Crystal record: LaMn2Os2B4 (P42)

The starting structure is that of LaOs2Ir2B4 (P42), with Ir replaced by Mn.

Method
VASP relaxed the atoms and the lattice in PBE, with PBE PAW potentials (B, Mn_pv, La, Os), a 520 eV cutoff, Gaussian smearing of 0.1 eV and 4×4×7 k-points along the computed cell's own vectors. The spins are collinear and spin–orbit coupling is left out, so no moment has an orbital part. An atom's moment is the part within a sphere round it, so the atoms' moments needn't add up to the cell's. In a test, such moments on V to Ni lay typically 0.2 to 0.4 μB from measured ordered moments. In a test, a search of spin orders like the one below ended with antiparallel spins for three in four known antiferromagnets, and with parallel ones for seven in eight ferromagnets.

Computing times, on virtual CPUs of a shared Intel Xeon server
Method | k-points | Work | Runs | Total CPU time
PBE (VASP) | 4×4×7 | 1 cell of 18 atoms, relaxed | 6 | 2.5 h
A total includes any relaxation, mostly from another method's geometry, and further runs for band edges, spin states, other properties or references, whose cells and meshes can differ.

The PBE formation energy is against the pure elements, each relaxed by the same method, and has no fitted corrections. In a test on known compounds, such values lay typically 0.05 eV per atom from measured enthalpies, and over 0.18 in one case of ten. It doesn't show whether the crystal is stable against other compounds.

Structure
The crystal is tetragonal (P42). Its 18-atom cell in POSCAR format:
LaMn2Os2B4
1.0
7.4195 0 0
0 7.4195 0
0 0 3.9609
B Mn La Os
8 4 2 4
Direct
0.1751 0.7742 0.3528
0.8249 0.2258 0.3528
0.7742 0.8249 0.8528
0.2258 0.1751 0.8528
0.3367 0.6833 0.623
0.6633 0.3167 0.623
0.6833 0.6633 0.123
0.3167 0.3367 0.123
0.6162 0.3825 0.1187
0.3838 0.6175 0.1187
0.3825 0.3838 0.6187
0.6175 0.6162 0.6187
0.5 0 0.3426
0 0.5 0.8426
0.845 0.1067 0.8592
0.155 0.8933 0.8592
0.1067 0.155 0.3592
0.8933 0.845 0.3592

Spin moments in μB, in the same order of atoms:
PBE: −0.01 −0.01 −0.01 −0.01 −0.07 −0.07 −0.07 −0.07 1.29 1.29 1.29 1.29 0.03 0.03 0.10 0.10 0.10 0.10

Results
Property | Method and value
Net spin moment of the 18-atom cell | PBE gives 5.45 μB
Formation energy | PBE gives −0.407 eV/atom
Volume | PBE gives 12.11 Å³ per atom

In PBE the state given has parallel spins, and no gap or one of under 0.1 eV. Its spins started with sizes of 4 μB on Mn. The crystal was first relaxed from a start with parallel spins, and two other patterns of signs were then tried at that geometry. The first state is the one given. The nearest other had antiparallel spins that don't cancel, with a net moment of 3.33 μB for this cell, and lay 28 meV per atom of Mn above it. An order that wasn't tried may lie lower. The relaxation kept the symmetry of the atoms and their starting spins. Any distortions of under 0.02 Å were then averaged out.